MnAlSi (Pnma)

The starting structure is a calculated one from the Open Quantum Materials Database.

How was it computed?
Our DFT code relaxed the cell in HSE06, with our DFT code's soft PAW datasets, plane waves to 420 eV, Gaussian smearing of 0.02 eV. A copy was also relaxed with r2SCAN (our DFT code) and the machine-learned potential MACE-MPA-0.

Computing times, on virtual CPUs of a shared AMD EPYC server
Method | k-points | One run
HSE06 (our DFT code) | 4×9×3 | 1.7 min on 2 CPUs
HSE06 (VASP) | 3×6×2 | not given
r2SCAN (our DFT code) | 4×9×3 | 53 s on 1 CPU
r2SCAN+rVV10 (our DFT code) | 4×9×3 | 22 s on 1 CPU
TASK (GPAW) | 4×9×3 | not given
HSEsol (our DFT code) | 3×6×2 | 73 s on 1 CPU
MACE-MPA-0 | n/a | under 1 s on 1 CPU
PBEsol+DMFT (w2dynamics) | 12×6×4 | not given
One run is the wall time to compute the 12-atom cell from scratch, at fixed geometry with those k-points, plus any analysis of its bands, orbitals and charges, which differs between methods. Semilocal runs correct the energies, forces and stresses of HSE06 (VASP) and HSEsol (our DFT code) for a coarse k-mesh, and a single run's time leaves them out. DMFT's k-points and times are for primitive cells, which can have fewer atoms, and one run covers its bands and all the iterations of its loop.

The properties listed below are for a state with no moment on Mn. The formation energy's elemental references include antiferromagnetic fcc Mn.

Where are the atoms?
The crystal is orthorhombic (Pnma). Its primitive cell in extended XYZ format, in Å:
12
Lattice="5.9787 0 0 0 3.0053 0 0 0 7.8253" pbc="T T T"
Al 3.747 0.751 0.697
Al 2.232 2.254 7.128
Al 5.222 2.254 4.61
Al 0.757 0.751 3.215
Si 3.743 0.751 3.152
Si 2.236 2.254 4.674
Si 5.225 2.254 7.064
Si 0.753 0.751 0.761
Mn 3.73 0.751 5.824
Mn 2.249 2.254 2.001
Mn 5.238 2.254 1.912
Mn 0.741 0.751 5.914

What does the calculation predict?
Property | HSE06 | r2SCAN | MACE-MPA-0
Band gap (eV) | 1.98 | 0.82 | n/a
Formation energy (eV/atom) | 0.098 | −0.274 | −0.352
Volume per atom (Å³) | 11.72 | 11.84 | 11.88
Bulk modulus (GPa) | n/a | n/a | 164
Shear modulus (GPa) | n/a | n/a | 106

In HSE06 the gap is indirect; the valence edge is mainly Mn d. PBEsol in our DFT code disagrees on the shear modulus, giving 145 GPa. Dynamical mean-field theory (PBEsol+DMFT in w2dynamics; U = 6 eV and J = 0.76 eV on Mn d) describes the paramagnet at 600 K. Such results depend on U and J, and a gap is typically 0.6 eV off. The paramagnet is an insulator, whose states are 90% Mn d just below the gap and 84% just above. It has a gap of about 0.3 eV and no large unscreened d moment.

What is known of its stability?
At 0 K, PBEsol in our DFT code finds no imaginary vibration at the zone centre. In HSE06 it is unstable against its elements.